Relaxed structures: Hf2NbVO8

A uniaxial stress strained Hf2NbVO8 along [100]. Positive strain is tensile. Indices refer to the conventional cell of the ordered crystal (Cmm2). On the tetragonal axes of the simpler crystal in which Nb and V aren't told apart, [100] is of the type <110>. The atoms and the rest of the lattice relaxed, so that the only stress is the imposed one.

Hf2NbVO8 (Cmm2), -1% uniaxial strain along [100], spin-polarized, relaxed in PBEsol (VASP):
{"group": "Cmm2", "cell": {"a": 6.61, "b": 6.713, "c": 6.233}, "sites": [["Hf", "2a", 0, 0, 0.2505], ["Hf", "2b", 0, 0.5, 0.4993], ["Nb", "2b", 0, 0.5, 0.9876], ["O", "4d", 0.1928, 0, 0.5091], ["O", "4d", 0.1988, 0, 0.9917], ["O", "4e", 0, 0.3008, 0.7623], ["O", "4e", 0, 0.3076, 0.2426], ["V", "2a", 0, 0, 0.7512]]}

Hf2NbVO8 (Cmm2), -2% uniaxial strain along [100], spin-polarized, relaxed in PBEsol (VASP):
{"group": "Cmm2", "cell": {"a": 6.543, "b": 6.709, "c": 6.259}, "sites": [["Hf", "2a", 0, 0, 0.2508], ["Hf", "2b", 0, 0.5, 0.4984], ["Nb", "2b", 0, 0.5, 0.9862], ["O", "4d", 0.192, 0, 0.5098], ["O", "4d", 0.1979, 0, 0.9921], ["O", "4e", 0, 0.301, 0.7621], ["O", "4e", 0, 0.3077, 0.2425], ["V", "2a", 0, 0, 0.7515]]}

Hf2NbVO8 (Cmm2), -3% uniaxial strain along [100], spin-polarized, relaxed in PBEsol (VASP):
{"group": "Cmm2", "cell": {"a": 6.476, "b": 6.705, "c": 6.286}, "sites": [["Hf", "2a", 0, 0, 0.2513], ["Hf", "2b", 0, 0.5, 0.4971], ["Nb", "2b", 0, 0.5, 0.9846], ["O", "4d", 0.1912, 0, 0.5107], ["O", "4d", 0.1969, 0, 0.9926], ["O", "4e", 0, 0.3011, 0.7619], ["O", "4e", 0, 0.3078, 0.2423], ["V", "2a", 0, 0, 0.7519]]}

Hf2NbVO8 (Cmm2), -3% uniaxial strain along [100], other dimensions held, spin-polarized, relaxed in PBEsol (VASP):
{"group": "Cmm2", "cell": {"a": 6.476, "b": 6.717, "c": 6.21}, "sites": [["Hf", "2a", 0, 0, 0.251], ["Hf", "2b", 0, 0.5, 0.4981], ["Nb", "2b", 0, 0.5, 0.9859], ["O", "4d", 0.1918, 0, 0.5109], ["O", "4d", 0.1974, 0, 0.9915], ["O", "4e", 0, 0.3003, 0.7618], ["O", "4e", 0, 0.307, 0.2424], ["V", "2a", 0, 0, 0.7517]]}
